Relaxed structures: Hf5Zn3

Films of Hf5Zn3 with (110) faces were cut to different thicknesses. Each has the bulk's composition, and bare surfaces. The in-plane lattice was held at the bulk's, and all atoms relaxed.

The (110) surface of Hf5Zn3 (P4/mmm), 4.5 Å film, relaxed in r2SCAN:
16
Lattice="14.5903 0 0 0 4.5707 0 0 0 15.2606" pbc="T T F"
Zn 1.611 0 6.149
Zn 12.979 0 6.149
Hf 5.294 0 6.639
Hf 9.297 0 6.639
Hf 0 2.285 6.566
Hf 3.157 2.285 6.671
Zn 7.295 2.285 6.721
Hf 11.433 2.285 6.671
Zn 7.295 0 8.539
Hf 3.157 0 8.59
Hf 11.433 0 8.59
Hf 5.294 2.285 8.621
Hf 9.297 2.285 8.621
Hf 0 0 8.694
Zn 1.611 2.285 9.111
Zn 12.979 2.285 9.111

The (110) surface of Hf5Zn3 (P4/mmm), 4.5 Å film, relaxed in PBEsol:
16
Lattice="14.5689 0 0 0 4.5205 0 0 0 15.2606" pbc="T T F"
Zn 1.593 0 6.137
Zn 12.976 0 6.137
Hf 5.271 0 6.643
Hf 9.298 0 6.643
Hf 0 2.26 6.599
Hf 3.145 2.26 6.69
Zn 7.284 2.26 6.743
Hf 11.423 2.26 6.69
Zn 7.284 0 8.518
Hf 3.145 0 8.571
Hf 11.423 0 8.571
Hf 5.271 2.26 8.618
Hf 9.298 2.26 8.618
Hf 0 0 8.662
Zn 1.593 2.26 9.124
Zn 12.976 2.26 9.124

The (110) surface of Hf5Zn3 (P4/mmm), 6.8 Å film, relaxed in r2SCAN:
24
Lattice="14.5903 0 0 0 4.5707 0 0 0 17.5212" pbc="T T F"
Zn 1.678 0 6.34
Zn 12.912 0 6.34
Hf 0 2.285 6.446
Zn 7.295 2.285 6.467
Hf 5.535 0 6.648
Hf 9.056 0 6.648
Hf 3.322 2.285 6.634
Hf 11.268 2.285 6.634
Hf 0 0 8.761
Hf 3.381 0 8.761
Zn 7.295 0 8.761
Hf 11.209 0 8.761
Zn 1.591 2.285 8.761
Hf 5.485 2.285 8.761
Hf 9.105 2.285 8.761
Zn 12.999 2.285 8.761
Hf 5.535 0 10.873
Hf 9.056 0 10.873
Hf 3.322 2.285 10.887
Hf 11.268 2.285 10.887
Hf 0 2.285 11.076
Zn 7.295 2.285 11.054
Zn 1.678 0 11.182
Zn 12.912 0 11.182

The (110) surface of Hf5Zn3 (P4/mmm), 6.8 Å film, relaxed in PBEsol:
24
Lattice="14.5689 0 0 0 4.5205 0 0 0 17.5212" pbc="T T F"
Zn 1.697 0 6.368
Zn 12.872 0 6.368
Hf 0 2.26 6.525
Zn 7.284 2.26 6.48
Hf 5.524 0 6.66
Hf 9.045 0 6.66
Hf 3.353 2.26 6.659
Hf 11.216 2.26 6.659
Hf 0 0 8.761
Hf 3.388 0 8.761
Zn 7.284 0 8.761
Hf 11.181 0 8.761
Zn 1.623 2.26 8.761
Hf 5.499 2.26 8.761
Hf 9.07 2.26 8.761
Zn 12.946 2.26 8.761
Hf 5.524 0 10.861
Hf 9.045 0 10.861
Hf 3.353 2.26 10.863
Hf 11.216 2.26 10.863
Hf 0 2.26 10.996
Zn 7.284 2.26 11.041
Zn 1.697 0 11.153
Zn 12.872 0 11.153

The (110) surface of Hf5Zn3 (P4/mmm), 9.0 Å film, relaxed in r2SCAN:
32
Lattice="14.5903 0 0 0 4.5707 0 0 0 19.7817" pbc="T T F"
Zn 1.688 0 6.351
Zn 12.902 0 6.351
Zn 7.295 2.285 6.362
Hf 0 2.285 6.497
Hf 5.598 0 6.574
Hf 8.992 0 6.574
Hf 3.339 2.285 6.586
Hf 11.252 2.285 6.586
Hf 0 0 8.715
Hf 3.504 0 8.711
Hf 11.087 0 8.711
Hf 5.529 2.285 8.702
Hf 9.061 2.285 8.702
Zn 1.711 2.285 8.844
Zn 12.879 2.285 8.844
Zn 7.295 0 8.869
Zn 1.711 0 10.938
Zn 12.879 0 10.938
Zn 7.295 2.285 10.913
Hf 5.529 0 11.08
Hf 9.061 0 11.08
Hf 0 2.285 11.067
Hf 3.504 2.285 11.07
Hf 11.087 2.285 11.07
Hf 3.339 0 13.195
Hf 11.252 0 13.195
Hf 5.598 2.285 13.207
Hf 8.992 2.285 13.207
Hf 0 0 13.285
Zn 7.295 0 13.42
Zn 1.688 2.285 13.431
Zn 12.902 2.285 13.431

The (110) surface of Hf5Zn3 (P4/mmm), 9.0 Å film, relaxed in PBEsol:
32
Lattice="14.5689 0 0 0 4.5205 0 0 0 19.7817" pbc="T T F"
Zn 1.675 0 6.397
Zn 12.894 0 6.397
Zn 7.284 2.26 6.447
Hf 5.57 0 6.614
Hf 8.999 0 6.614
Hf 0 2.26 6.551
Hf 3.346 2.26 6.611
Hf 11.223 2.26 6.611
Hf 0 0 8.742
Hf 3.488 0 8.71
Hf 11.081 0 8.71
Hf 5.513 2.26 8.712
Hf 9.056 2.26 8.712
Zn 7.284 0 8.881
Zn 1.722 2.26 8.852
Zn 12.847 2.26 8.852
Zn 1.722 0 10.93
Zn 12.847 0 10.93
Zn 7.284 2.26 10.901
Hf 0 2.26 11.04
Hf 5.513 0 11.07
Hf 9.056 0 11.07
Hf 3.488 2.26 11.072
Hf 11.081 2.26 11.072
Hf 0 0 13.231
Hf 3.346 0 13.17
Hf 11.223 0 13.17
Hf 5.57 2.26 13.168
Hf 8.999 2.26 13.168
Zn 7.284 0 13.335
Zn 1.675 2.26 13.384
Zn 12.894 2.26 13.384

The (110) surface of Hf5Zn3 (P4/mmm), 11.3 Å film, relaxed in r2SCAN:
40
Lattice="14.5903 0 0 0 4.5707 0 0 0 22.0423" pbc="T T F"
Zn 1.681 0 6.335
Zn 12.91 0 6.335
Zn 7.295 2.285 6.302
Hf 0 2.285 6.52
Hf 5.598 0 6.583
Hf 8.993 0 6.583
Hf 3.358 2.285 6.583
Hf 11.232 2.285 6.583
Hf 0 0 8.715
Hf 3.473 0 8.697
Hf 11.118 0 8.697
Hf 5.536 2.285 8.683
Hf 9.055 2.285 8.683
Zn 7.295 0 8.821
Zn 1.702 2.285 8.808
Zn 12.888 2.285 8.808
Zn 1.723 0 11.021
Hf 5.516 0 11.021
Hf 9.074 0 11.021
Zn 12.867 0 11.021
Hf 0 2.285 11.021
Hf 3.508 2.285 11.021
Zn 7.295 2.285 11.021
Hf 11.082 2.285 11.021
Zn 7.295 0 13.222
Zn 1.702 2.285 13.234
Zn 12.888 2.285 13.234
Hf 0 0 13.328
Hf 3.473 0 13.346
Hf 11.118 0 13.346
Hf 5.536 2.285 13.36
Hf 9.055 2.285 13.36
Hf 5.598 0 15.46
Hf 8.993 0 15.46
Hf 0 2.285 15.522
Hf 3.358 2.285 15.46
Hf 11.232 2.285 15.46
Zn 1.681 0 15.708
Zn 12.91 0 15.708
Zn 7.295 2.285 15.741

The (110) surface of Hf5Zn3 (P4/mmm), 11.3 Å film, relaxed in PBEsol:
40
Lattice="14.5689 0 0 0 4.5205 0 0 0 22.0423" pbc="T T F"
Zn 1.674 0 6.4
Zn 12.895 0 6.4
Zn 7.284 2.26 6.377
Hf 5.58 0 6.635
Hf 8.989 0 6.635
Hf 0 2.26 6.583
Hf 3.371 2.26 6.628
Hf 11.198 2.26 6.628
Hf 3.466 0 8.715
Hf 11.103 0 8.715
Hf 5.527 2.26 8.708
Hf 9.042 2.26 8.708
Hf 0 0 8.751
Zn 1.706 2.26 8.836
Zn 12.863 2.26 8.836
Zn 7.284 0 8.852
Zn 1.737 0 11.021
Hf 5.505 0 11.021
Hf 9.064 0 11.021
Zn 12.832 0 11.021
Hf 0 2.26 11.021
Hf 3.505 2.26 11.021
Zn 7.284 2.26 11.021
Hf 11.064 2.26 11.021
Zn 7.284 0 13.19
Zn 1.706 2.26 13.207
Zn 12.863 2.26 13.207
Hf 0 0 13.292
Hf 3.466 0 13.327
Hf 11.103 0 13.327
Hf 5.527 2.26 13.335
Hf 9.042 2.26 13.335
Hf 5.58 0 15.408
Hf 8.989 0 15.408
Hf 3.371 2.26 15.415
Hf 11.198 2.26 15.415
Hf 0 2.26 15.459
Zn 1.674 0 15.642
Zn 12.895 0 15.642
Zn 7.284 2.26 15.666
